Relaxed structures from a DFT study of H on F's site in AlF3 (R-3c)

They can include metastable forms and reference structures, such as a clean host or a free molecule. Learned potentials proposed many of the starting structures, and made any amorphous part.

A periodic cell (Al16F47H, charge +2), relaxed in HSE06:
64
Lattice="-4.884 -8.4593 0 -9.768 0 0 -4.884 -2.8198 -8.323" pbc="T T T"
Al -7.288 -6.895 -8.282
F -16.058 -8.088 -7.419
F -11.155 -8.126 -7.396
F -11.674 -5.713 -7.382
F -8.732 -3.834 -7.36
F -9.286 -9.853 -7.331
F -14.222 -9.833 -7.326
F -13.594 -7.36 -7.286
F -8.686 -7.407 -7.313
F -6.828 -5.567 -7.256
F -13.553 -3.81 -7.312
F -6.261 -3.132 -7.285
F -11.192 -3.118 -7.229
Al -12.131 -4.384 -6.441
Al -9.769 -8.459 -6.305
Al -14.647 -8.438 -6.309
Al -7.321 -4.157 -6.267
F -15.754 -9.51 -5.298
F -10.808 -9.513 -5.304
F -15.102 -7.012 -5.3
F -10.149 -7.034 -5.274
F -8.361 -5.235 -5.278
F -8.351 -8.932 -5.217
F -13.275 -8.792 -5.208
F -13.243 -5.06 -5.229
F -10.858 -4.525 -5.222
F -5.899 -4.494 -5.15
F -7.785 -2.787 -5.249
Al -14.673 -5.656 -4.257
Al -12.201 -9.876 -4.236
Al -9.748 -5.617 -4.221
Al -7.243 -9.643 -4.058
F -13.578 -6.723 -3.292
F -11.177 -2.434 -3.266
F -11.704 -8.512 -3.187
F -8.692 -6.675 -3.219
F -11.17 -6.01 -3.172
F -9.378 -4.21 -3.164
F -6.218 -2.497 -3.236
F -3.785 -1.835 -3.205
F -6.784 -8.331 -3.095
F -6.243 -5.916 -3.111
F -8.7 -1.751 -3.137
F -4.284 -4.341 -2.936
Al -12.167 -7.141 -2.223
Al -7.325 -6.959 -2.085
H -13.374 -4.932 -2.079
Al -9.749 -2.789 -2.129
Al -4.907 -2.709 -2.066
F -12.809 -5.454 -1.327
F -8.384 -8.064 -1.132
F -13.252 -8.029 -1.139
F -7.822 -5.597 -1.1
F -5.91 -3.864 -1.144
F -10.856 -3.814 -1.129
F -10.174 -1.364 -1.097
F -5.364 -1.318 -1.087
F -10.864 -7.319 -1.023
F -5.926 -7.314 -1.017
F -8.362 -3.148 -1.046
F -3.5 -3.056 -0.981
Al -7.327 -4.259 -0.079
Al -9.766 -8.394 -0.033
Al -4.884 -8.415 -0.049

A periodic cell (Al16F47H, charge +1, net moment 1 μB), relaxed in HSE06:
64
Lattice="-4.884 -8.4593 0 -9.768 0 0 -4.884 -2.8198 -8.323" pbc="T T T"
Al -17.087 -7.049 -8.321
F -14.25 -9.87 -7.28
F -11.18 -8.172 -7.323
F -16.055 -8.098 -7.282
F -8.733 -7.429 -7.266
F -11.652 -5.743 -7.349
F -6.926 -5.64 -7.281
F -13.571 -3.874 -7.257
F -8.749 -3.865 -7.284
F -6.278 -3.185 -7.273
F -9.31 -9.909 -7.225
F -13.593 -7.382 -7.248
F -11.2 -3.177 -7.22
Al -12.129 -4.426 -6.386
Al -14.643 -8.455 -6.247
Al -9.771 -8.465 -6.247
Al -7.323 -4.228 -6.243
F -15.732 -9.563 -5.228
F -10.776 -9.504 -5.193
F -8.323 -8.875 -5.167
F -13.252 -8.83 -5.188
F -15.054 -7.059 -5.179
F -10.173 -7.039 -5.22
F -8.37 -5.266 -5.211
F -13.209 -5.223 -5.233
F -5.894 -4.591 -5.205
F -10.85 -4.534 -5.172
H -13.211 -2.802 -5.229
F -7.714 -2.819 -5.2
Al -9.759 -5.643 -4.152
Al -4.888 -5.632 -4.154
Al -7.323 -1.41 -4.157
Al -7.241 -9.673 -4.013
F -8.711 -6.719 -3.151
F -4.427 -4.192 -3.173
F -11.2 -2.466 -3.18
F -11.809 -8.458 -3.119
F -13.617 -6.669 -3.135
F -11.171 -6.003 -3.118
F -6.296 -5.927 -3.077
F -9.363 -4.23 -3.118
F -6.273 -2.452 -3.128
F -8.747 -1.774 -3.116
F -3.8 -1.768 -3.146
F -6.769 -8.356 -3.047
Al -12.206 -7.048 -2.078
Al -9.752 -2.822 -2.071
Al -4.878 -2.834 -2.077
Al -7.316 -6.985 -2.037
F -8.333 -8.111 -1.063
F -10.79 -3.859 -1.054
F -5.905 -3.944 -1.104
F -13.235 -8.099 -1.038
F -10.793 -7.423 -1.022
F -5.905 -7.33 -0.973
F -12.605 -5.639 -1.038
F -7.834 -5.636 -1.04
F -8.33 -3.164 -1.015
F -3.466 -3.179 -1.039
F -10.171 -1.394 -1.048
F -5.285 -1.423 -1.032
Al -9.752 -8.457 -0.005
Al -4.882 -8.445 -0.002
Al -7.315 -4.291 -0.039

A periodic cell (Al16F47H), relaxed in HSE06:
64
Lattice="-4.884 -8.4593 0 -9.768 0 0 -4.884 -2.8198 -8.323" pbc="T T T"
Al -12.213 -7.037 -8.314
F -14.225 -9.863 -7.295
F -9.377 -9.854 -7.302
F -16.08 -8.115 -7.283
F -11.203 -8.095 -7.27
F -13.644 -7.393 -7.288
F -8.752 -7.396 -7.281
F -11.825 -5.617 -7.262
F -6.912 -5.641 -7.283
F -8.756 -3.883 -7.282
F -6.318 -3.168 -7.287
F -11.191 -3.142 -7.274
F -13.638 -3.834 -7.241
Al -14.647 -8.461 -6.25
Al -9.773 -8.458 -6.245
Al -12.201 -4.184 -6.211
Al -7.327 -4.232 -6.244
F -15.656 -9.537 -5.218
F -10.785 -9.524 -5.203
F -8.34 -8.86 -5.235
F -13.223 -8.809 -5.205
F -10.169 -7.052 -5.196
F -15.05 -7.048 -5.212
F -8.337 -5.295 -5.201
F -13.222 -5.24 -5.169
F -10.77 -4.563 -5.188
F -5.9 -4.578 -5.201
H -12.558 -2.821 -5.205
F -7.738 -2.822 -5.203
Al -9.763 -5.64 -4.157
Al -4.888 -5.644 -4.16
Al -12.202 -1.46 -4.196
Al -7.328 -1.412 -4.162
F -3.871 -1.81 -3.166
F -11.799 -8.462 -3.122
F -6.941 -8.489 -3.14
F -13.636 -6.707 -3.124
F -8.758 -6.711 -3.12
F -11.196 -5.989 -3.124
F -6.32 -6.011 -3.138
F -9.342 -4.24 -3.11
F -4.495 -4.247 -3.1
F -11.192 -2.501 -3.13
F -6.317 -2.474 -3.117
F -8.758 -1.761 -3.125
Al -12.21 -7.051 -2.082
Al -7.329 -7.067 -2.091
Al -9.765 -2.827 -2.08
Al -4.887 -2.823 -2.078
F -5.898 -7.416 -1.062
F -5.288 -1.403 -1.051
F -13.223 -8.115 -1.039
F -8.338 -8.119 -1.042
F -10.78 -7.396 -1.044
F -12.623 -5.64 -1.042
F -7.716 -5.641 -1.043
F -10.781 -3.888 -1.04
F -5.897 -3.864 -1.017
F -8.338 -3.163 -1.039
F -3.453 -3.166 -1.043
F -10.173 -1.42 -1.032
Al -9.765 -8.456 -0.001
Al -4.888 -8.459 -0.003
Al -12.209 -4.231 0

A periodic cell (Al16F47H, charge +2), relaxed in DD-RSH-CAM:
64
Lattice="-4.884 -8.4593 0 -9.768 0 0 -4.884 -2.8198 -8.323" pbc="T T T"
Al -7.291 -6.875 -8.265
F -15.986 -7.983 -7.434
F -11.075 -8.014 -7.41
F -11.809 -5.71 -7.385
F -8.65 -3.736 -7.387
F -9.408 -9.854 -7.329
F -14.348 -9.84 -7.316
F -13.522 -7.486 -7.285
F -8.614 -7.513 -7.312
F -13.481 -3.716 -7.337
F -6.182 -3.25 -7.279
F -6.939 -5.573 -7.222
F -11.114 -3.238 -7.239
Al -12.148 -4.382 -6.437
Al -9.764 -8.456 -6.307
Al -14.645 -8.437 -6.305
Al -7.317 -4.15 -6.263
F -15.816 -9.401 -5.298
F -10.878 -9.386 -5.309
F -14.979 -6.995 -5.31
F -10.02 -7.025 -5.281
F -8.442 -5.106 -5.282
F -7.667 -2.771 -5.272
F -8.419 -9.031 -5.206
F -13.349 -8.894 -5.183
F -13.306 -4.968 -5.246
F -10.928 -4.63 -5.215
F -5.969 -4.589 -5.127
Al -12.197 -9.885 -4.238
Al -14.66 -5.641 -4.243
Al -9.748 -5.613 -4.218
Al -7.262 -9.644 -4.066
F -13.5 -6.651 -3.327
F -6.139 -2.415 -3.266
F -11.102 -2.317 -3.263
F -11.814 -8.543 -3.167
F -8.623 -6.552 -3.223
F -11.104 -6.129 -3.17
F -9.516 -4.216 -3.153
F -3.709 -1.922 -3.176
F -6.926 -8.334 -3.091
F -6.164 -6.031 -3.097
F -8.624 -1.878 -3.132
F -4.359 -4.337 -2.937
Al -12.172 -7.16 -2.234
Al -7.322 -6.955 -2.085
Al -9.748 -2.792 -2.127
Al -4.893 -2.731 -2.08
H -13.335 -4.967 -2.03
F -12.744 -5.436 -1.37
F -13.318 -7.915 -1.149
F -8.456 -7.943 -1.139
F -7.691 -5.594 -1.101
F -5.976 -3.752 -1.148
F -10.931 -3.698 -1.125
F -10.05 -1.359 -1.104
F -5.241 -1.316 -1.11
F -10.93 -7.408 -1.018
F -5.997 -7.434 -1.008
F -8.441 -3.261 -1.033
F -3.557 -3.134 -0.949
Al -7.322 -4.259 -0.082
Al -9.764 -8.395 -0.04
Al -4.881 -8.416 -0.049

A periodic cell (Al16F47H, charge +1, net moment 1 μB), relaxed in DD-RSH-CAM:
64
Lattice="-4.884 -8.4593 0 -9.768 0 0 -4.884 -2.8198 -8.323" pbc="T T T"
Al -17.086 -7.05 -8.321
F -11.781 -5.743 -7.353
F -14.375 -9.863 -7.29
F -11.105 -8.073 -7.342
F -15.985 -7.975 -7.275
F -8.661 -7.547 -7.265
F -7.062 -5.641 -7.279
F -13.502 -3.797 -7.29
F -8.67 -3.746 -7.29
F -6.199 -3.309 -7.271
F -9.428 -9.919 -7.215
F -13.53 -7.497 -7.244
F -11.13 -3.279 -7.215
Al -12.147 -4.427 -6.388
Al -14.641 -8.461 -6.245
Al -9.766 -8.466 -6.248
Al -7.321 -4.228 -6.242
F -13.277 -5.124 -5.254
F -15.798 -9.463 -5.229
F -10.846 -9.381 -5.196
F -13.321 -8.949 -5.187
F -14.926 -7.067 -5.168
F -10.044 -7.028 -5.234
F -8.436 -5.148 -5.211
F -5.963 -4.717 -5.203
F -10.913 -4.633 -5.17
H -13.156 -2.802 -5.228
F -7.569 -2.818 -5.201
F -8.392 -8.969 -5.144
Al -9.757 -5.637 -4.154
Al -4.881 -5.631 -4.152
Al -7.32 -1.41 -4.157
Al -7.263 -9.671 -4.011
F -8.647 -6.603 -3.156
F -4.546 -4.181 -3.182
F -11.131 -2.362 -3.186
F -11.946 -8.457 -3.121
F -13.543 -6.552 -3.137
F -11.102 -6.122 -3.126
F -6.22 -6.028 -3.058
F -9.49 -4.237 -3.107
F -6.199 -2.329 -3.13
F -8.672 -1.893 -3.112
F -3.733 -1.847 -3.115
F -6.898 -8.358 -3.041
Al -12.202 -7.048 -2.079
Al -9.752 -2.823 -2.074
Al -4.877 -2.83 -2.076
Al -7.314 -6.984 -2.036
F -8.405 -8.005 -1.068
F -5.973 -3.837 -1.114
F -10.051 -1.384 -1.065
F -13.3 -7.98 -1.039
F -10.857 -7.542 -1.027
F -5.972 -7.439 -0.962
F -12.46 -5.639 -1.039
F -7.716 -5.637 -1.041
F -10.856 -3.736 -1.048
F -8.405 -3.27 -1.007
F -3.532 -3.297 -1.036
F -5.164 -1.433 -1.014
Al -9.752 -8.456 -0.003
Al -14.644 -8.448 -0.002
Al -7.314 -4.293 -0.041

A periodic cell (Al16F47H), relaxed in DD-RSH-CAM:
64
Lattice="-4.884 -8.4593 0 -9.768 0 0 -4.884 -2.8198 -8.323" pbc="T T T"
Al -12.209 -7.042 -8.317
F -14.365 -9.867 -7.291
F -9.518 -9.854 -7.31
F -16.013 -7.997 -7.282
F -11.133 -7.976 -7.267
F -13.572 -7.517 -7.291
F -8.687 -7.512 -7.283
F -11.951 -5.626 -7.271
F -7.05 -5.642 -7.283
F -8.689 -3.769 -7.282
F -13.57 -3.728 -7.255
F -11.123 -3.276 -7.282
F -6.248 -3.289 -7.29
Al -14.649 -8.462 -6.247
Al -9.769 -8.462 -6.246
Al -12.205 -4.204 -6.227
Al -7.327 -4.231 -6.243
F -15.73 -9.415 -5.21
F -10.85 -9.403 -5.2
F -8.406 -8.971 -5.232
F -13.29 -8.926 -5.205
F -10.029 -7.057 -5.196
F -14.91 -7.044 -5.212
F -8.406 -5.176 -5.2
F -13.29 -5.128 -5.171
F -10.845 -4.685 -5.194
F -5.966 -4.698 -5.204
H -12.459 -2.82 -5.201
F -7.602 -2.821 -5.203
Al -9.765 -5.642 -4.159
Al -4.886 -5.64 -4.16
Al -12.206 -1.438 -4.178
Al -7.326 -1.412 -4.162
F -3.803 -1.916 -3.151
F -11.935 -8.462 -3.121
F -7.067 -8.478 -3.131
F -13.57 -6.589 -3.123
F -8.689 -6.588 -3.115
F -11.13 -6.106 -3.125
F -6.248 -6.128 -3.14
F -4.636 -4.252 -3.093
F -9.48 -4.239 -3.113
F -11.123 -2.369 -3.125
F -6.249 -2.356 -3.116
F -8.689 -1.876 -3.124
Al -12.21 -7.051 -2.082
Al -7.325 -7.059 -2.088
Al -9.763 -2.826 -2.08
Al -4.886 -2.824 -2.08
F -5.963 -7.534 -1.062
F -5.15 -1.403 -1.052
F -13.289 -7.999 -1.04
F -8.402 -7.993 -1.038
F -10.848 -7.515 -1.044
F -12.489 -5.641 -1.042
F -7.584 -5.64 -1.043
F -10.847 -3.768 -1.038
F -5.963 -3.747 -1.02
F -8.402 -3.288 -1.044
F -3.521 -3.282 -1.042
F -10.033 -1.419 -1.032
Al -9.763 -8.457 -0.004
Al -4.886 -8.459 -0.003
Al -12.21 -4.232 -0.001
